Relaxed structures: Sr2VSnS6

Hydrostatic pressure was applied to Sr2VSnS6. The atoms and the lattice relaxed at each pressure.

Sr2VSnS6 (P-3m1), at 1.5 GPa, spin-polarized, relaxed in PBEsol (GPAW):
{"group": "P-3m1", "cell": {"a": 6.507, "c": 5.795}, "sites": [["S", "6i", 0.1749, 0.3497, 0.2372], ["Sn", "1b", 0, 0, 0.5], ["Sr", "2d", "1/3", "2/3", 0.753], ["V", "1a", 0, 0, 0]]}

Sr2VSnS6 (P-3m1), at 3 GPa, spin-polarized, relaxed in PBEsol (GPAW):
{"group": "P-3m1", "cell": {"a": 6.461, "c": 5.723}, "sites": [["S", "6i", 0.1764, 0.3529, 0.2374], ["Sn", "1b", 0, 0, 0.5], ["Sr", "2d", "1/3", "2/3", 0.746], ["V", "1a", 0, 0, 0]]}

Sr2VSnS6 (P-3m1), at 4.5 GPa, spin-polarized, relaxed in PBEsol (GPAW):
{"group": "P-3m1", "cell": {"a": 6.42, "c": 5.663}, "sites": [["S", "6i", 0.1778, 0.3556, 0.2374], ["Sn", "1b", 0, 0, 0.5], ["Sr", "2d", "1/3", "2/3", 0.7431], ["V", "1a", 0, 0, 0]]}

Sr2VSnS6 (P-3m1), at 6 GPa, spin-polarized, relaxed in PBEsol (GPAW):
{"group": "P-3m1", "cell": {"a": 6.382, "c": 5.61}, "sites": [["S", "6i", 0.179, 0.3579, 0.2373], ["Sn", "1b", 0, 0, 0.5], ["Sr", "2d", "1/3", "2/3", 0.7415], ["V", "1a", 0, 0, 0]]}
